Relaxed structures: Sn5SbAs6

In Sn5SbAs6, every Sn atom was replaced by P or Bi. Each began in the structure of Sn5SbAs6, and the atoms and the lattice relaxed within its symmetry.

Bi5SbAs6 (Cm), relaxed in PBE:
{"group": "Cm", "cell": {"a": 7.221, "b": 12.486, "c": 8.203, "beta": 107.02}, "sites": [["As", "2a", 0.2031, 0.5, 0.632], ["As", "2a", 0.4582, 0.5, 0.3706], ["As", "4b", 0.215, 0.1625, 0.6317], ["As", "4b", 0.4555, 0.1666, 0.3704], ["Bi", "2a", 0.2269, 0, 0.1813], ["Bi", "4b", 0.2269, 0.3335, 0.1826], ["Bi", "4b", 0.4395, 0.3332, 0.8179], ["Sb", "2a", 0.438, 0, 0.8109]]}

Bi5SbAs6 (Cm), held on the lattice of Sn5SbAs6, relaxed in PBE:
{"group": "Cm", "cell": {"a": 7.302, "b": 12.054, "c": 7.87, "beta": 114.9}, "sites": [["As", "2a", 0.1992, 0.5, 0.6215], ["As", "2a", 0.4603, 0.5, 0.383], ["As", "4b", 0.2149, 0.1632, 0.619], ["As", "4b", 0.4575, 0.1684, 0.3836], ["Bi", "2a", 0.1912, 0, 0.1788], ["Bi", "4b", 0.1864, 0.3348, 0.1756], ["Bi", "4b", 0.4789, 0.3336, 0.8213], ["Sb", "2a", 0.4741, 0, 0.8178]]}
